Crystal record: Mg2Zn3Se4Te (Imm2)

The starting structure is that of Zn5Se4Te (I-4m2), with 2/5 of the Zn replaced by Mg in one ordered arrangement.

Structure relaxed by HSE06 in the program VASP. Relaxed separately: r2SCAN (VASP) and the machine-learned potential MACE-MPA-0.

Computing times, on virtual CPUs of a shared AMD EPYC server
Method | k-points | One run
HSE06 (VASP) | 3×3×3 | 5.3 min on 12 CPUs
r2SCAN (VASP) | 7×7×7 | 3.2 min on 16 CPUs
r2SCAN-L (VASP) | 7×7×7 | 7.4 min on 6 CPUs
MACE-MPA-0 | n/a | under 1 s on 1 CPU
One run is the wall time to compute the 10-atom cell from scratch, at fixed geometry with those k-points, plus any analysis of its bands, orbitals and charges, which differs between methods. Semilocal runs correct the energies, forces and stresses of HSE06 (VASP) for a coarse k-mesh, and a single run's time leaves them out.

Spin-orbit coupling is left out of the properties listed below, though the crystal holds Te. The HSE06 k-mesh is coarse, which can put its gap about 0.1 eV off.

The crystal is orthorhombic (Imm2). Its primitive cell in JSON:
{"lattice_angstrom": [[0.0, -4.1483, 0.0], [-4.1668, 0.0, 0.0], [2.0834, -2.0742, -14.7665]], "species": ["Mg", "Mg", "Zn", "Zn", "Zn", "Se", "Se", "Se", "Se", "Te"], "fractional": [[0.8043, 0.1957, 0.3914], [0.4065, 0.5935, 0.187], [0.1899, 0.8101, 0.6201], [0.5967, 0.4033, 0.8067], [0.0038, 0.9962, 0.9924], [0.6429, 0.8571, 0.7142], [0.05, 0.45, 0.9], [0.457, 0.043, 0.0859], [0.8552, 0.6448, 0.2897], [0.2437, 0.2563, 0.5126]]}

Method | Band gap (eV) | Formation energy (eV/atom) | Volume per atom (Å³) | Bulk modulus (GPa)
HSE06 | 2.23 | −1.003 | 25.52 | n/a
r2SCAN | 1.82 | −1.002 | 25.29 | n/a
MACE-MPA-0 | n/a | −0.858 | 26.30 | 49

In HSE06 the gap is indirect; the conduction edge is mainly Zn s and Se s. Local-orbital LDA in the program SIESTA disagrees on the band gap, giving 1.14 eV. PBEsol in the program VASP disagrees on the band gap, giving 1.18 eV.

At 0 K, MACE-MPA-0 finds no imaginary vibration in a supercell of 40 atoms.